Computed properties of CoAu2AgIn2 (R3m)

This crystal was built from PdAu2AgIn2 (R3m; itself made from AuIn2 by substitution) by replacing Pd by Co.

Structure relaxed by r2SCAN in our DFT code. Also run on that structure: the hybrid HSE06 (our DFT code). Relaxed separately: PBEsol (our DFT code) and the machine-learned potential PET-OMat-S.

Computing times, on virtual CPUs of a shared AMD EPYC server
Method | k-points | One run
r2SCAN (our DFT code) | 10×10×10 | 3.8 min on 2 CPUs
r2SCAN (VASP) | 10×10×10 | not given
PBEsol (our DFT code) | 10×10×10 | 3.5 min on 1 CPU
r2SCAN+rVV10 (our DFT code) | 10×10×10 | 3.4 min on 2 CPUs
HSE06 (our DFT code) | 8×8×8 | 4.1 min on 16 CPUs
PET-OMat-S | n/a | under 1 s on 1 CPU
PBEsol+DMFT (w2dynamics) | 8×8×8 | not given
One run is the wall time to compute the 6-atom cell from scratch, at fixed geometry with those k-points, plus any analysis of its bands, orbitals and charges, which differs between methods. DMFT's k-points and times are for primitive cells, which can have fewer atoms, and one run covers its bands and all the iterations of its loop.

A machine-learned potential finds that this structure, once disturbed, distorts and gains at least 84 meV per atom. r2SCAN tends to overstate a metal's moments. HSE06 tends to make a metal's bands too wide and its moments too large, so a GGA is often nearer to measurement. The density of states is a broadened average over interpolated bands, and can be 20% or more from the value at the Fermi level itself. Bulk CoAu2AgIn2 was computed with parallel spins. At its relaxed geometry under PBEsol, the lower of two antiparallel starts ends within 15 meV per magnetic atom, so the true order is left open. That test may not hold for r2SCAN, which finds much larger moments.

Trigonal, R3m (No. 160, hexagonal axes), with a = 4.482 Å, c = 21.835 Å
Co 3a (0, 0, 0.6297)
Ag 3a (0, 0, 0.1232)
In 3a (0, 0, 0.3730), 3a (0, 0, 0.8741)
Au 3a (0, 0, 0.9960), 3a (0, 0, 0.5039)

Property | r2SCAN | HSE06 | PBEsol | PET-OMat-S
Formation energy (eV/atom) | 0.059 | n/a | 0.159 | 0.109
Spin moment per atom (μB) | 0.36 | 0.37 | 0.27 | n/a
Volume per atom (Å³) | 21.10 | n/a | 20.26 | 21.58
Density of states at E_F (states/eV per atom) | 0.46 | 0.37 | 0.90 | n/a

It has no band gap in r2SCAN. It has none in HSE06 either. In VASP, r2SCAN gives a density of states at E_F of 0.71 states/eV per atom. Dynamical mean-field theory (PBEsol+DMFT in w2dynamics; U = 7.3 eV and J = 0.88 eV on Co d) describes the paramagnet at 600 K. Such results depend on U and J. The paramagnet is a bad metal, in which d electrons of Co scatter too strongly to form quasiparticles, so it has no mass enhancement. It has unscreened d moments of up to 1.7 μB.

At 0 K, PET-OMat-S finds almost no stiffness against one strain. In r2SCAN it is unstable against its elements.